Relaxed structures: Sr3MgCu3

One point defect at a time was put into Sr3MgCu3: Cu vacancy (9-fold site); Sr vacancy (6-fold site). The perfect cell has 28 atoms. Its lattice was held, and the atoms relaxed.

Sr3MgCu3 (P21/m), relaxed in r2SCAN:
{"group": "P2_1/m", "cell": {"a": 4.381, "b": 14.913, "c": 6.189, "beta": 110.73}, "sites": [["Cu", "2e", 0.3077, 0.75, 0.6156], ["Cu", "4f", 0.4162, 0.601, 0.8327], ["Mg", "2a", 0, 0, 0], ["Sr", "2e", 0.0066, 0.25, 0.0133], ["Sr", "4f", 0.2886, 0.1056, 0.5771]]}

Sr3MgCu3 (P21/m), relaxed in PBEsol:
{"group": "P2_1/m", "cell": {"a": 4.325, "b": 14.716, "c": 6.086, "beta": 110.81}, "sites": [["Cu", "2e", 0.3038, 0.25, 0.6072], ["Cu", "4f", 0.4148, 0.1008, 0.8293], ["Mg", "2a", 0, 0, 0], ["Sr", "2e", 0.0083, 0.75, 0.0167], ["Sr", "4f", 0.2903, 0.6057, 0.5808]]}

Sr3MgCu3 (P21/m), relaxed in r2SCAN+rVV10:
{"group": "P2_1/m", "cell": {"a": 4.366, "b": 14.828, "c": 6.142, "beta": 110.82}, "sites": [["Cu", "2e", 0.3068, 0.75, 0.614], ["Cu", "4f", 0.4162, 0.6009, 0.8326], ["Mg", "2a", 0, 0, 0], ["Sr", "2e", 0.0063, 0.25, 0.0126], ["Sr", "4f", 0.2892, 0.1056, 0.5782]]}

A neutral Cu vacancy (9-fold site) in Sr3MgCu3 (P21/m), 28-atom cell, relaxed in r2SCAN:
27
Lattice="2.1906 5.788 0 -6.5718 5.788 0 -4.3812 0 14.9133" pbc="T T T"
Cu -4.378 6.337 0.905
Sr -2.245 9.008 1.537
Sr 0.028 3.342 1.575
Cu 0.009 6.768 1.611
Cu -2.207 2.234 3.728
Sr -2.302 5.805 3.728
Sr -6.386 6.025 3.728
Cu -2.182 0.98 5.846
Sr -4.435 3.22 5.919
Sr -6.544 9.129 5.882
Cu -4.378 6.337 6.551
Mg -6.77 5.791 7.483
Mg -1.99 5.761 7.484
Cu -4.388 4.986 8.756
Sr -2.189 2.52 9.05
Sr -4.394 8.3 9.083
Cu -6.567 10.605 9.089
Cu -4.383 3.655 11.065
Sr -6.574 5.789 11.2
Sr -2.193 5.789 11.17
Cu -6.573 9.443 11.305
Sr -6.57 2.52 13.32
Cu -4.376 4.817 13.281
Sr -8.775 8.3 13.287
Cu -8.769 4.986 13.614
Mg -6.371 5.761 14.886
Mg -2.389 5.791 14.887

A neutral Cu vacancy (9-fold site) in Sr3MgCu3 (P21/m), 28-atom cell, relaxed in PBEsol:
27
Lattice="2.1626 5.6892 0 -6.4879 5.6892 0 -4.3252 0 14.7162" pbc="T T T"
Cu -4.324 6.279 0.956
Sr -2.213 8.888 1.516
Sr 0.029 3.302 1.553
Cu 0.01 6.671 1.578
Cu -2.176 2.255 3.679
Sr -2.265 5.734 3.679
Sr -6.316 5.935 3.679
Cu -2.152 0.982 5.78
Sr -4.376 3.199 5.842
Sr -6.459 8.991 5.805
Cu -4.324 6.279 6.402
Mg -6.672 5.689 7.385
Mg -1.977 5.661 7.383
Cu -4.332 4.874 8.649
Sr -2.159 2.451 8.931
Sr -4.341 8.13 8.962
Cu -6.484 10.401 8.963
Cu -4.328 3.552 10.907
Sr -2.166 5.669 11.022
Sr -6.491 5.669 11.052
Cu -6.491 9.241 11.167
Sr -6.484 2.451 13.144
Cu -4.321 4.712 13.112
Sr -8.666 8.13 13.113
Cu -8.657 4.874 13.425
Mg -6.302 5.661 14.691
Mg -2.346 5.689 14.689

A neutral Sr vacancy (6-fold site) in Sr3MgCu3 (P21/m), 28-atom cell, relaxed in r2SCAN:
27
Lattice="2.1906 5.788 0 -6.5718 5.788 0 -4.3812 0 14.9133" pbc="T T T"
Mg -6.46 5.788 0.045
Mg -2.29 5.831 0.03
Cu 0.034 6.611 1.333
Cu -4.401 6.866 1.542
Sr -0.124 3.363 1.718
Sr -2.076 9.032 1.723
Cu -2.368 1.53 3.728
Sr -6.474 5.796 3.728
Cu -4.374 8.043 3.728
Sr -4.267 3.244 5.733
Sr -6.695 9.151 5.738
Cu -4.401 6.866 5.915
Cu -2.156 0.823 6.124
Mg -6.46 5.788 7.412
Mg -2.29 5.831 7.426
Cu -6.578 10.737 8.777
Sr -2.186 2.5 9.029
Cu -4.37 4.846 9.003
Sr -4.384 8.316 8.969
Cu -6.566 9.428 11.114
Sr -6.566 5.768 11.178
Sr -2.185 5.768 11.192
Cu -4.375 3.64 11.256
Sr -6.567 2.5 13.341
Cu -8.752 4.846 13.367
Sr -8.765 8.316 13.401
Cu -4.387 4.949 13.593

A neutral Sr vacancy (6-fold site) in Sr3MgCu3 (P21/m), 28-atom cell, relaxed in PBEsol:
27
Lattice="2.1626 5.6892 0 -6.4879 5.6892 0 -4.3252 0 14.7162" pbc="T T T"
Mg -6.381 5.681 0.041
Mg -2.254 5.739 0.03
Cu 0.036 6.524 1.313
Cu -4.343 6.767 1.516
Sr -0.127 3.324 1.701
Sr -2.048 8.917 1.698
Cu -2.352 1.538 3.679
Sr -6.393 5.716 3.679
Cu -4.316 7.949 3.679
Sr -4.211 3.228 5.66
Sr -6.615 9.013 5.657
Cu -4.343 6.767 5.842
Cu -2.126 0.835 6.045
Mg -6.381 5.681 7.317
Mg -2.254 5.739 7.328
Cu -6.493 10.528 8.675
Sr -2.157 2.437 8.908
Cu -4.314 4.741 8.878
Sr -4.328 8.151 8.856
Sr -6.482 5.653 11.031
Sr -2.156 5.653 11.043
Cu -6.482 9.226 10.965
Cu -4.319 3.536 11.109
Sr -6.482 2.437 13.166
Cu -8.639 4.741 13.197
Sr -8.653 8.151 13.219
Cu -4.331 4.839 13.399

A neutral Sr vacancy (6-fold site) in Sr3MgCu3 (P21/m), 28-atom cell, relaxed in r2SCAN+rVV10:
27
Lattice="2.1829 5.7405 0 -6.5486 5.7405 0 -4.3658 0 14.8279" pbc="T T T"
Mg -6.426 5.741 0.047
Mg -2.29 5.784 0.035
Cu 0.031 6.538 1.305
Cu -4.381 6.809 1.539
Sr -0.134 3.335 1.718
Sr -2.059 8.965 1.72
Cu -2.389 1.462 3.707
Sr -6.453 5.737 3.707
Cu -4.353 7.982 3.707
Sr -4.242 3.224 5.694
Sr -6.682 9.076 5.696
Cu -4.381 6.809 5.875
Cu -2.152 0.798 6.108
Mg -6.426 5.741 7.367
Mg -2.29 5.784 7.378
Cu -6.554 10.663 8.703
Sr -4.368 8.25 8.915
Sr -2.177 2.481 8.98
Cu -4.353 4.809 8.957
Cu -6.541 9.356 11.038
Sr -6.541 5.736 11.114
Sr -2.175 5.736 11.128
Cu -4.358 3.616 11.203
Sr -6.543 2.481 13.262
Cu -8.719 4.809 13.285
Sr -8.733 8.25 13.327
Cu -4.371 4.922 13.539
